Zn3Hg3Se2Te4 (P3m1)

Zn3Hg3Se2Te4 was derived from Cd3Hg3Se2Te4 (P3m1; itself made from CdTe by substitution) by replacing Cd by Zn.

Method
Structure relaxed by PBEsol in a DFT program. Also run on that structure: the hybrid HSE06. Relaxed separately: the machine-learned potential PET-MAD-S 1.6.

Computing times, on virtual CPUs of a shared Intel Xeon (Granite Rapids) server
Method | k-points | One run
PBEsol | 6×6×1 | 83 s on 1 CPU
HSE06 | 4×4×1 | 2.2 min on 6 CPUs
PET-MAD-S 1.6 | n/a | under 1 s on 1 CPU
One run is the wall time to compute the 12-atom cell from scratch, at fixed geometry with those k-points, plus any analysis of its bands, orbitals and charges, which differs between methods.

Spin-orbit coupling is left out of the properties listed below, though the crystal holds Hg and Te.

Properties
Band gap (eV): PBEsol gives 0.00, HSE06 gives 0.31
Formation energy (eV/atom): PBEsol gives −0.283, PET-MAD-S 1.6 gives −0.414
Volume per atom (Å³): PBEsol gives 29.21, PET-MAD-S 1.6 gives 29.88
Bulk modulus (GPa): PBEsol gives 47, PET-MAD-S 1.6 gives 45
Highest TO phonon at Γ (cm⁻¹): PBEsol gives 213, PET-MAD-S 1.6 gives 212

It has no band gap in PBEsol. The force field Stillinger-Weber disagrees on the highest TO phonon at Γ, giving 305 cm⁻¹.

Stability
At 0 K, PBEsol finds no imaginary vibration at the zone centre.

Structure
The crystal is trigonal (P3m1). Its primitive cell in POSCAR format:
Zn3Hg3Se2Te4
1.0
4.342 0 0
-2.171 -3.7602 0
0 0 -21.4721
Se Zn Te Hg
2 3 4 3
Direct
0 0 0.3559
0.6667 0.3333 0.2125
0.6667 0.3333 0.8384
0.6667 0.3333 0.3262
0.3333 0.6667 0.1829
0 0 0.8774
0.6667 0.3333 0.7163
0.3333 0.6667 0.5331
0.3333 0.6667 0.0608
0 0 0.0067
0.3333 0.6667 0.6616
0 0 0.4782